Relaxed structures: Ba2Pt4InSn

Films of Ba2Pt4InSn with (10-10) faces were cut to different thicknesses. Each has the bulk's composition, and bare surfaces. The in-plane lattice was held at the bulk's, and all atoms relaxed.

Ba2Pt4InSn (P-3m1), relaxed in PBEsol:
{"group": "P-3m1", "cell": {"a": 4.601, "c": 10.966}, "sites": [["Ba", "2d", "1/3", "2/3", 0.2485], ["In", "1a", 0, 0, 0], ["Pt", "2d", "1/3", "2/3", 0.5457], ["Pt", "2d", "1/3", "2/3", 0.9567], ["Sn", "1b", 0, 0, 0.5]]}

Ba2Pt4InSn (P-3m1), relaxed in r2SCAN+SOC:
{"group": "P-3m1", "cell": {"a": 4.626, "c": 11.209}, "sites": [["Ba", "2d", "1/3", "2/3", 0.2487], ["In", "1a", 0, 0, 0], ["Pt", "2d", "1/3", "2/3", 0.5435], ["Pt", "2d", "1/3", "2/3", 0.9595], ["Sn", "1b", 0, 0, 0.5]]}

The (10-10) surface of Ba2Pt4InSn (P-3m1), 4.0 Å film, relaxed in r2SCAN:
8
Lattice="4.6234 0 0 0 11.1995 0 0 0 15.6564" pbc="T T F"
Ba 0 2.871 5.591
Pt 0 7.014 7.561
Pt 0 9.77 7.652
In 2.312 0 7.828
Sn 2.312 5.6 7.828
Pt 0 1.43 8.004
Pt 0 4.185 8.095
Ba 0 8.328 10.065

The (10-10) surface of Ba2Pt4InSn (P-3m1), 4.0 Å film, relaxed in PBEsol:
8
Lattice="4.6013 0 0 0 10.9668 0 0 0 15.6564" pbc="T T F"
Ba 0 2.865 5.624
Pt 0 6.867 7.507
Pt 0 9.563 7.653
In 2.301 0 7.828
Sn 2.301 5.483 7.828
Pt 0 1.404 8.004
Pt 0 4.099 8.149
Ba 0 8.102 10.032

The (10-10) surface of Ba2Pt4InSn (P-3m1), 4.0 Å film, relaxed in r2SCAN+SOC:
8
Lattice="4.626 0 0 0 11.2089 0 0 0 15.6564" pbc="T T F"
Ba 0 2.87 5.584
Pt 0 7.021 7.568
Pt 0 9.776 7.656
In 2.313 0 7.828
Sn 2.313 5.604 7.828
Pt 0 1.433 8
Pt 0 4.188 8.088
Ba 0 8.338 10.072

The (10-10) surface of Ba2Pt4InSn (P-3m1), 8.0 Å film, relaxed in r2SCAN:
16
Lattice="4.6234 0 0 0 11.1995 0 0 0 19.6411" pbc="T T F"
Pt 0 10.978 6.617
Ba 0 2.828 6.743
Pt 0 5.979 6.689
In 2.312 0.01 7.828
Sn 2.312 5.429 7.79
Ba 0 8.461 8.849
Pt 0 0.666 9.235
Pt 0 5.084 9.295
Pt 2.312 6.115 10.346
Pt 2.312 10.533 10.406
Ba 2.312 2.739 10.792
In 0 11.19 11.813
Sn 0 5.77 11.851
Ba 2.312 8.371 12.899
Pt 2.312 0.221 13.024
Pt 2.312 5.221 12.953

The (10-10) surface of Ba2Pt4InSn (P-3m1), 8.0 Å film, relaxed in PBEsol:
16
Lattice="4.6013 0 0 0 10.9668 0 0 0 19.6411" pbc="T T F"
Pt 0 10.716 6.624
Pt 0 5.853 6.7
Ba 0 2.756 6.753
In 2.301 0.019 7.813
Sn 2.301 5.306 7.795
Ba 0 8.276 8.869
Pt 0 0.606 9.237
Pt 0 4.956 9.299
Pt 2.301 6.011 10.342
Pt 2.301 10.36 10.404
Ba 2.301 2.69 10.772
Sn 0 5.66 11.846
In 0 10.948 11.828
Pt 2.301 5.114 12.941
Ba 2.301 8.211 12.888
Pt 2.301 0.25 13.017

The (10-10) surface of Ba2Pt4InSn (P-3m1), 8.0 Å film, relaxed in r2SCAN+SOC:
16
Lattice="4.626 0 0 0 11.2089 0 0 0 19.6411" pbc="T T F"
Pt 0 10.987 6.617
Ba 0 2.833 6.736
Pt 0 5.974 6.697
In 2.313 0.028 7.81
Sn 2.313 5.429 7.782
Ba 0 8.452 8.85
Pt 0 0.598 9.233
Pt 0 5.091 9.301
Pt 2.313 6.118 10.34
Pt 2.313 10.611 10.408
Ba 2.313 2.757 10.791
In 0 11.181 11.831
Sn 0 5.78 11.859
Pt 2.313 5.235 12.944
Ba 2.313 8.376 12.905
Pt 2.313 0.222 13.024

The (10-10) surface of Ba2Pt4InSn (P-3m1), 12.0 Å film, relaxed in r2SCAN:
24
Lattice="4.6234 0 0 0 11.1995 0 0 0 23.6257" pbc="T T F"
Pt 0 10.916 6.629
Ba 0 2.86 6.654
Pt 0 6.011 6.66
In 2.312 0.097 7.807
Sn 2.312 5.488 7.768
Ba 0 8.397 8.925
Pt 0 0.561 9.199
Pt 0 5.004 9.231
Pt 2.312 6.043 10.436
Pt 2.312 10.692 10.469
Ba 2.312 2.786 10.611
In 0 0 11.813
Sn 0 5.6 11.813
Ba 2.312 8.413 13.015
Pt 2.312 0.508 13.157
Pt 2.312 5.157 13.189
Pt 0 6.195 14.395
Pt 0 10.638 14.427
Ba 0 2.803 14.701
In 2.312 11.103 15.819
Sn 2.312 5.711 15.858
Pt 0 0.283 16.997
Pt 0 5.189 16.966
Ba 0 8.339 16.972

The (10-10) surface of Ba2Pt4InSn (P-3m1), 12.0 Å film, relaxed in PBEsol:
24
Lattice="4.6013 0 0 0 10.9668 0 0 0 23.6257" pbc="T T F"
Pt 0 10.67 6.637
Ba 0 2.786 6.669
Pt 0 5.886 6.686
In 2.301 0.093 7.804
Sn 2.301 5.376 7.787
Ba 0 8.22 8.947
Pt 0 0.544 9.205
Pt 0 4.879 9.242
Pt 2.301 5.932 10.443
Pt 2.301 10.495 10.47
Ba 2.301 2.732 10.609
In 0 0 11.813
Sn 0 5.483 11.813
Ba 2.301 8.235 13.017
Pt 2.301 0.472 13.156
Pt 2.301 5.035 13.183
Pt 0 6.088 14.384
Pt 0 10.423 14.421
Ba 0 2.747 14.678
Sn 2.301 5.591 15.839
In 2.301 10.874 15.821
Pt 0 5.081 16.94
Pt 0 0.296 16.989
Ba 0 8.181 16.957

The (10-10) surface of Ba2Pt4InSn (P-3m1), 12.0 Å film, relaxed in r2SCAN+SOC:
24
Lattice="4.626 0 0 0 11.2089 0 0 0 23.6257" pbc="T T F"
Ba 0 2.856 6.648
Pt 0 10.942 6.618
Pt 0 6.008 6.672
In 2.313 0.094 7.786
Sn 2.313 5.502 7.769
Ba 0 8.417 8.924
Pt 0 0.542 9.195
Pt 0 5.031 9.229
Pt 2.313 6.04 10.437
Pt 2.313 10.745 10.463
Ba 2.313 2.79 10.605
In 0 0 11.813
Sn 0 5.604 11.813
Ba 2.313 8.419 13.021
Pt 2.313 0.464 13.163
Pt 2.313 5.169 13.189
Pt 0 6.178 14.396
Pt 0 10.667 14.431
Ba 0 2.792 14.702
In 2.313 11.115 15.84
Sn 2.313 5.707 15.857
Pt 0 0.267 17.007
Pt 0 5.201 16.954
Ba 0 8.353 16.978
